Crystal record: Fe6Cu3PdIr2 (P4/mmm)

Fe6Cu3PdIr2 was derived from Fe6Pt3PdNi2 (P4/mmm; itself made from NiFe by substitution) by replacing Pt by Cu, then replacing Ni by Ir.

How was it computed?
PBEsol: plane-wave DFT (our DFT code), gave the structure
HSE06: hybrid DFT (our DFT code), at the PBEsol geometry
PET-OMat-S: machine-learned potential, relaxed for itself

Computing times, on virtual CPUs of a shared Intel Xeon server
Method | k-points | One run
PBEsol (our DFT code) | 13×13×2 | 2.2 min on 4 CPUs
r2SCAN (Quantum ESPRESSO) | 13×13×2 | not given
SCAN+rVV10 (VASP) | 13×13×2 | not given
HSE06 (our DFT code) | 12×12×2 | 4.1 min on 16 CPUs
PET-OMat-S | n/a | under 1 s on 1 CPU
PBEsol+DMFT (w2dynamics) | 14×14×2 | not given
One run is the wall time to compute the 12-atom cell from scratch, at fixed geometry with those k-points, plus any analysis of its bands, orbitals and charges, which differs between methods. DMFT's k-points and times are for primitive cells, which can have fewer atoms, and one run covers its bands and all the iterations of its loop.

HSE06 tends to make a metal's bands too wide and its moments too large, so a GGA is often nearer to measurement. Bulk Fe6Cu3PdIr2 was computed with parallel spins. At its relaxed geometry under PBEsol, the lower of two antiparallel starts ends within 15 meV per magnetic atom, so the true order is left open.

Where are the atoms?
The crystal is tetragonal (P4/mmm). Its primitive cell in POSCAR format:
Fe6Cu3PdIr2
1.0
-2.6019 0 0
0 -2.6019 0
0 0 21.4772
Fe Ir Pd Cu
6 2 1 3
Direct
0 0 0.7503
0 0 0.9117
0 0 0.0883
0 0 0.2497
0 0 0.4194
0 0 0.5806
0.5 0.5 0.3347
0.5 0.5 0.6653
0.5 0.5 0
0.5 0.5 0.8312
0.5 0.5 0.1688
0.5 0.5 0.5

What does the calculation predict?
Property | Method and value
Formation energy (eV/atom) | PBEsol gives 0.093, PET-OMat-S gives 0.072
Spin moment per atom (μB) | PBEsol gives 1.25, HSE06 gives 1.63
Volume per atom (Å³) | PBEsol gives 12.12, PET-OMat-S gives 12.67
Bulk modulus (GPa) | PET-OMat-S gives 155

It has no band gap in PBEsol, and the states at the Fermi level are mainly Fe d. It has none in HSE06 either. Dynamical mean-field theory (PBEsol+DMFT in w2dynamics; U = 9.4 eV and J = 0.98 eV on Cu d; U = 6.6 eV and J = 0.82 eV on Fe d; U = 5.1 eV and J = 0.7 eV on Pd d) describes the paramagnet at 600 K. Such results depend on U and J. The paramagnet is a bad metal, in which d electrons of Fe scatter too strongly to form quasiparticles, so it has no mass enhancement. It has unscreened d moments of up to 2.5 μB.

What is known of its stability?
At 0 K, PET-OMat-S finds no imaginary vibration at the zone centre. In PBEsol it is unstable against its elements.